Relaxed structures: Cs2NbOCl5

In Cs2NbOCl5, every Nb atom was replaced by Sb or Ta. Each began in the structure of Cs2NbOCl5, and the atoms and the lattice relaxed within its symmetry.

Cs2NbOCl5 (I4mm), relaxed in TM (VASP):
{"group": "I4mm", "cell": {"a": 6.993, "c": 10.528}, "sites": [["Cl", "2a", 0, 0, 0.4821], ["Cl", "8c", 0.2437, 0.2437, 0.252], ["Cs", "4b", 0, 0.5, 0.0007], ["Nb", "2a", 0, 0, 0.2304], ["O", "2a", 0, 0, 0.0659]]}

Cs2SbOCl5 (I4mm), relaxed in PBEsol (our DFT code):
{"group": "I4mm", "cell": {"a": 7.089, "c": 10.534}, "sites": [["Cl", "2a", 0, 0, 0.4676], ["Cl", "8c", 0.2446, 0.2446, 0.2553], ["Cs", "4b", 0, 0.5, 0.0049], ["O", "2a", 0, 0, 0.0569], ["Sb", "2a", 0, 0, 0.2319]]}

Cs2SbOCl5 (I4mm), relaxed in TM (VASP):
{"group": "I4mm", "cell": {"a": 7.029, "c": 10.398}, "sites": [["Cl", "2a", 0, 0, 0.4703], ["Cl", "8c", 0.2462, 0.2462, 0.2555], ["Cs", "4b", 0, 0.5, 0.0053], ["O", "2a", 0, 0, 0.0529], ["Sb", "2a", 0, 0, 0.2317]]}

Cs2SbOCl5 (I4mm), relaxed in HSE06 (VASP):
{"group": "I4mm", "cell": {"a": 7.24, "c": 10.884}, "sites": [["Cl", "2a", 0, 0, 0.4597], ["Cl", "8c", 0.238, 0.238, 0.2551], ["Cs", "4b", 0, 0.5, 0.0054], ["O", "2a", 0, 0, 0.0639], ["Sb", "2a", 0, 0, 0.2329]]}

Cs2TaOCl5 (I4mm), relaxed in r2SCAN+D3(BJ) (our DFT code):
{"group": "I4mm", "cell": {"a": 7.017, "c": 10.713}, "sites": [["Cl", "2a", 0, 0, 0.4776], ["Cl", "8c", 0.2415, 0.2415, 0.252], ["Cs", "4b", 0, 0.5, 0.0012], ["O", "2a", 0, 0, 0.0685], ["Ta", "2a", 0, 0, 0.231]]}

Cs2TaOCl5 (I4mm), relaxed in TM (VASP):
{"group": "I4mm", "cell": {"a": 6.969, "c": 10.582}, "sites": [["Cl", "2a", 0, 0, 0.48], ["Cl", "8c", 0.2433, 0.2433, 0.2523], ["Cs", "4b", 0, 0.5, 0.0014], ["O", "2a", 0, 0, 0.0647], ["Ta", "2a", 0, 0, 0.2307]]}
